Relaxed structures: BaAg2SiS2Te2

Films of BaAg2SiS2Te2 with (100) faces were cut to different thicknesses. Each has the bulk's composition, and bare surfaces. Indices refer to the conventional cell of the ordered crystal (C2). The in-plane lattice was held at the bulk's, and all atoms relaxed.

BaAg2SiS2Te2 (C2), relaxed in r2SCAN:
{"group": "C2", "cell": {"a": 9.763, "b": 8.39, "c": 7.184, "beta": 131.08}, "sites": [["Ag", "2a", 0, 0.0081, 0], ["Ag", "2a", 0, 0.3629, 0], ["Ba", "2b", 0, 0.6616, 0.5], ["S", "4c", 0.1702, 0.9952, 0.4767], ["Si", "2b", 0, 0.132, 0.5], ["Te", "4c", 0.2031, 0.3068, 0.8808]]}

BaAg2SiS2Te2 (C2), relaxed in PBEsol:
{"group": "C2", "cell": {"a": 9.528, "b": 8.215, "c": 7.117, "beta": 131.66}, "sites": [["Ag", "2a", 0, 0.0203, 0], ["Ag", "2a", 0, 0.3733, 0], ["Ba", "2b", 0, 0.6562, 0.5], ["S", "4c", 0.1767, 0.989, 0.4811], ["Si", "2b", 0, 0.1301, 0.5], ["Te", "4c", 0.2111, 0.3053, 0.8905]]}

The (100) surface of BaAg2SiS2Te2 (C2), 7.1 Å film, relaxed in r2SCAN:
16
Lattice="8.3906 0 0 0 7.1843 0 0 0 19.5647" pbc="T T F"
Te 7.007 6.323 6.211
S 3.966 1.584 6.668
Si 5.344 0.346 7.683
Ag 7.014 4.133 7.73
Ag 4.19 3.729 7.951
Ba 1.449 0.257 8.151
S 4.275 6.081 8.882
Te 6.766 1.894 9.2
Te 2.571 2.887 10.365
S 0.08 5.884 10.682
Ba 5.644 4.524 11.414
Ag 8.385 1.052 11.614
Ag 2.818 0.648 11.834
Si 1.149 4.435 11.882
S 8.161 3.197 12.896
Te 2.812 5.642 13.353

The (100) surface of BaAg2SiS2Te2 (C2), 7.1 Å film, relaxed in PBEsol:
16
Lattice="8.2153 0 0 0 7.1166 0 0 0 19.5647" pbc="T T F"
Te 6.89 6.248 6.239
S 3.862 1.59 6.689
Si 5.233 0.334 7.701
Ag 6.883 4.13 7.808
Ag 4.105 3.649 8.044
Ba 1.414 0.261 8.169
S 4.161 5.993 8.901
Te 6.627 1.894 9.223
Te 2.519 2.842 10.341
S 0.054 5.86 10.664
Ba 5.522 4.475 11.396
Ag 8.212 1.086 11.521
Ag 2.775 0.606 11.756
Si 1.125 4.402 11.863
S 7.97 3.146 12.876
Te 2.783 5.605 13.325

The (100) surface of BaAg2SiS2Te2 (C2), 7.1 Å film, relaxed in HSE06:
16
Lattice="8.3943 0 0 0 7.161 0 0 0 19.5647" pbc="T T F"
Te 7.048 6.337 6.182
S 3.943 1.536 6.648
Ag 7.035 4.079 7.595
Si 5.351 0.32 7.65
Ag 4.14 3.672 7.941
Ba 1.463 0.251 8.178
S 4.293 6.032 8.848
Te 6.756 1.892 9.14
Te 2.559 2.874 10.425
S 0.096 5.894 10.717
Ba 5.66 4.515 11.387
Ag 8.337 1.094 11.624
Si 1.154 4.445 11.914
Ag 2.838 0.686 11.97
S 8.14 3.23 12.916
Te 2.85 5.59 13.383

The (100) surface of BaAg2SiS2Te2 (C2), 10.7 Å film, relaxed in r2SCAN:
24
Lattice="8.3906 0 0 0 7.1843 0 0 0 23.1242" pbc="T T F"
Te 6.938 6.259 6.208
S 4.012 1.644 6.663
Si 5.352 0.372 7.682
Ag 4.483 3.871 7.724
Ba 1.429 0.27 8.006
Ag 7.253 4.414 8.178
S 4.261 6.122 8.874
Te 6.788 1.906 9.195
Te 2.562 2.969 10.069
S 8.305 5.643 10.314
Ag 2.749 0.793 11.562
Ag 7.92 0.793 11.562
Si 1.09 4.385 11.562
Ba 5.508 4.385 11.562
S 8.305 3.127 12.81
Te 2.562 5.8 13.055
Te 6.788 6.864 13.929
S 4.261 2.647 14.251
Ag 7.253 4.356 14.947
Ba 1.429 1.315 15.118
Si 5.352 1.213 15.442
Ag 4.483 4.898 15.4
S 4.012 7.125 16.462
Te 6.938 2.51 16.916

The (100) surface of BaAg2SiS2Te2 (C2), 10.7 Å film, relaxed in PBEsol:
24
Lattice="8.2153 0 0 0 7.1166 0 0 0 23.1242" pbc="T T F"
Te 6.777 6.147 6.276
S 3.893 1.654 6.744
Si 5.233 0.361 7.751
Ag 4.417 3.818 7.824
Ba 1.373 0.252 8.06
Ag 7.123 4.411 8.306
S 4.136 6.034 8.939
Te 6.664 1.901 9.252
Te 2.527 2.923 10.048
S 8.117 5.624 10.334
Ag 2.692 0.785 11.562
Ag 7.842 0.785 11.562
Si 1.093 4.343 11.562
Ba 5.382 4.343 11.562
S 8.117 3.063 12.79
Te 2.527 5.763 13.076
Te 6.664 6.786 13.872
S 4.136 2.653 14.186
Ag 7.123 4.276 14.818
Ba 1.373 1.318 15.064
Ag 4.417 4.869 15.301
Si 5.233 1.209 15.373
S 3.893 7.033 16.38
Te 6.777 2.54 16.848

The (100) surface of BaAg2SiS2Te2 (C2), 10.7 Å film, relaxed in HSE06:
24
Lattice="8.3943 0 0 0 7.161 0 0 0 23.1242" pbc="T T F"
Te 6.981 6.277 6.183
S 4 1.622 6.611
Si 5.357 0.371 7.633
Ag 4.444 3.857 7.646
Ba 1.445 0.292 8.01
Ag 7.29 4.427 8.152
S 4.275 6.096 8.817
Te 6.77 1.909 9.143
Te 2.583 2.968 10.085
S 8.316 5.626 10.32
Ag 2.899 0.79 11.562
Ag 7.638 0.79 11.562
Si 1.099 4.371 11.562
Ba 5.528 4.371 11.562
S 8.316 3.115 12.804
Te 2.583 5.773 13.04
Te 6.77 6.832 13.981
S 4.275 2.645 14.307
Ag 7.29 4.314 14.972
Ba 1.445 1.288 15.114
Si 5.357 1.209 15.491
Ag 4.444 4.884 15.478
S 4 7.119 16.513
Te 6.981 2.464 16.941

The (100) surface of BaAg2SiS2Te2 (C2), 14.2 Å film, relaxed in r2SCAN:
32
Lattice="8.3906 0 0 0 7.1843 0 0 0 26.6837" pbc="T T F"
Te 7.04 6.275 6.127
S 4.042 1.601 6.591
Si 5.412 0.342 7.591
Ag 4.494 3.82 7.64
Ba 1.486 0.231 8.001
Ag 7.278 4.374 8.05
S 4.326 6.066 8.757
Te 6.804 1.899 9.127
Te 2.491 2.978 9.998
S 8.264 5.66 10.285
Ag 8.17 0.88 11.442
Ba 5.467 4.379 11.414
Si 1.051 4.396 11.516
Ag 2.87 1.078 11.855
S 8.283 3.151 12.796
Te 2.542 5.849 12.959
Te 6.737 6.909 13.725
S 4.088 2.422 13.888
Ag 7.065 4.495 14.829
Si 5.246 1.178 15.168
Ag 3.975 4.694 15.242
Ba 1.272 1.194 15.27
S 4.069 7.098 16.399
Te 6.686 2.596 16.686
Te 2.609 3.675 17.557
S 0.131 6.692 17.926
Ag 3.083 1.2 18.634
Ba 5.681 5.342 18.683
Ag 0.299 1.754 19.044
Si 1.217 5.232 19.092
S 8.238 3.972 20.093
Te 2.845 6.483 20.557

The (100) surface of BaAg2SiS2Te2 (C2), 14.2 Å film, relaxed in PBEsol:
32
Lattice="8.2153 0 0 0 7.1166 0 0 0 26.6837" pbc="T T F"
Te 6.889 6.155 6.231
S 3.925 1.598 6.717
Si 5.299 0.317 7.696
Ag 4.431 3.745 7.796
Ba 1.43 0.2 8.09
Ag 7.148 4.388 8.25
S 4.206 5.963 8.857
Te 6.685 1.886 9.216
Te 2.425 2.926 10.011
S 8.054 5.641 10.352
Ag 8.09 0.893 11.473
Ba 5.329 4.316 11.455
Si 1.036 4.355 11.557
Ag 2.811 1.107 11.924
S 8.083 3.098 12.836
Te 2.509 5.814 12.999
Te 6.617 6.824 13.684
S 3.976 2.423 13.848
Ag 6.919 4.415 14.76
Si 5.144 1.166 15.126
Ba 1.221 1.205 15.229
Ag 3.982 4.628 15.21
S 3.946 6.997 16.332
Te 6.533 2.596 16.673
Te 2.578 3.635 17.467
S 0.098 6.675 17.827
Ag 3.04 1.133 18.434
Ba 5.537 5.321 18.594
Ag 0.323 1.776 18.888
Si 1.192 5.204 18.988
S 8.032 3.923 19.966
Te 2.782 6.483 20.453

The (100) surface of BaAg2SiS2Te2 (C2), 17.8 Å film, relaxed in r2SCAN:
40
Lattice="8.3906 0 0 0 7.1843 0 0 0 30.2432" pbc="T T F"
Te 7.062 6.293 6.086
S 4.067 1.62 6.553
Si 5.437 0.359 7.552
Ag 4.517 3.837 7.61
Ba 1.513 0.243 7.958
Ag 7.299 4.407 8.025
S 4.358 6.087 8.726
Te 6.835 1.92 9.079
Te 2.512 3.009 9.942
S 8.278 5.691 10.257
Ag 8.212 0.94 11.396
Ba 5.5 4.358 11.396
Si 1.065 4.41 11.473
Ag 2.894 1.076 11.758
S 8.301 3.193 12.769
Te 2.564 5.87 12.902
Te 6.661 6.939 13.62
S 4.056 2.449 13.865
Ba 1.232 1.189 15.122
Si 5.212 1.189 15.122
Ag 4.171 4.781 15.122
Ag 7.174 4.781 15.122
S 4.056 7.114 16.378
Te 6.661 2.623 16.623
Te 2.564 3.692 17.341
S 8.301 6.369 17.474
Ag 2.894 1.302 18.485
Ag 8.212 1.437 18.848
Si 1.065 5.152 18.771
Ba 5.5 5.204 18.847
S 8.278 3.871 19.986
Te 2.512 6.553 20.302
Te 6.835 0.458 21.164
S 4.358 3.475 21.517
Ag 7.299 5.155 22.218
Ba 1.513 2.135 22.286
Ag 4.517 5.725 22.633
Si 5.437 2.018 22.691
S 4.067 0.758 23.69
Te 7.062 3.269 24.158

The (100) surface of BaAg2SiS2Te2 (C2), 17.8 Å film, relaxed in PBEsol:
40
Lattice="8.2153 0 0 0 7.1166 0 0 0 30.2432" pbc="T T F"
Te 6.921 6.164 6.251
S 3.948 1.602 6.749
Si 5.326 0.318 7.718
Ag 4.472 3.751 7.816
Ba 1.46 0.195 8.124
Ag 7.177 4.423 8.294
S 4.243 5.965 8.885
Te 6.72 1.9 9.223
Te 2.426 2.964 10.006
S 8.05 5.676 10.398
Ag 8.115 0.995 11.497
Ba 5.358 4.267 11.499
Si 1.037 4.373 11.579
Ag 2.845 1.12 11.883
S 8.093 3.177 12.908
Te 2.543 5.84 12.977
Te 6.511 6.853 13.6
S 3.929 2.453 13.88
Ba 1.171 1.178 15.122
Si 5.103 1.178 15.122
Ag 4.164 4.736 15.122
Ag 7.093 4.736 15.122
S 3.929 7.019 16.363
Te 6.511 2.619 16.643
Te 2.543 3.632 17.266
S 8.093 6.295 17.335
Ag 2.845 1.235 18.361
Ag 8.115 1.36 18.747
Si 1.037 5.099 18.664
Ba 5.358 5.205 18.744
S 8.05 3.796 19.845
Te 2.426 6.508 20.237
Te 6.72 0.456 21.02
S 4.243 3.507 21.358
Ag 7.177 5.049 21.949
Ba 1.46 2.16 22.119
Ag 4.472 5.721 22.427
Si 5.326 2.038 22.525
S 3.948 0.754 23.494
Te 6.921 3.308 23.992
